Crystal record: CsAuAlF6 (C2)

This crystal was built from RbAgGaF6 (C2) by replacing Ga by Al, then replacing Rb by Cs, then replacing Ag by Au.

How was it computed?
r2SCAN: meta-GGA DFT (our DFT code), gave the structure
PBEsol: plane-wave DFT (our DFT code), relaxed for itself
SevenNet-0: machine-learned potential, relaxed for itself
r2SCAN+rVV10: meta-GGA DFT (our DFT code), relaxed for itself

Computing times, on virtual CPUs of a shared AMD EPYC server
Method | k-points | One run
r2SCAN (our DFT code) | 6×6×5 | 83 s on 1 CPU
PBEsol (our DFT code) | 6×6×5 | 43 s on 1 CPU
r2SCAN+rVV10 (our DFT code) | 6×6×5 | 2 min on 2 CPUs
v2-sregTM (VASP) | 6×6×5 | not given
HSE06 (our DFT code) | 6×6×5 | 82 s on 4 CPUs
SevenNet-0 | n/a | under 1 s on 1 CPU
One run is the wall time to compute the 9-atom cell from scratch, at fixed geometry with those k-points, plus any analysis of its bands, orbitals and charges, which differs between methods.

The density of states is a broadened average over interpolated bands, and can be 20% or more from the value at the Fermi level itself.

Where are the atoms?
The crystal is monoclinic (C2). Its primitive cell in POSCAR format:
CsAuAlF6
1.0
2.8834 -4.7275 -0.0023
2.8834 4.7275 -0.0023
-0.1592 0 6.2503
F Al Cs Au
6 1 1 1
Direct
0.6229 0.5893 0.6714
0.4107 0.3771 0.3286
0.8916 0.3219 0.6921
0.6781 0.1084 0.3079
0.378 0.0508 0.6324
0.9492 0.622 0.3676
0.6657 0.3343 0.5
0.0089 0.9911 0
0.3302 0.6698 0.5

What does the calculation predict?
Property | r2SCAN | PBEsol | SevenNet-0 | r2SCAN+rVV10
Formation energy (eV/atom) | −2.651 | −2.430 | −2.472 | −2.665
Volume per atom (Å³) | 18.93 | 18.80 | 19.72 | 18.47
Density of states at E_F (states/eV per atom) | 0.61 | 0.61 | n/a | 0.61
Highest phonon at Γ (cm⁻¹) | 645 | 632 | 588 | n/a

It has no band gap in r2SCAN, and the states at the Fermi level are mainly Au d and F p. It has none in HSE06 either.

What is known of its stability?
At 0 K, r2SCAN finds it unstable, with imaginary vibration at the zone centre (down to 35i cm⁻¹).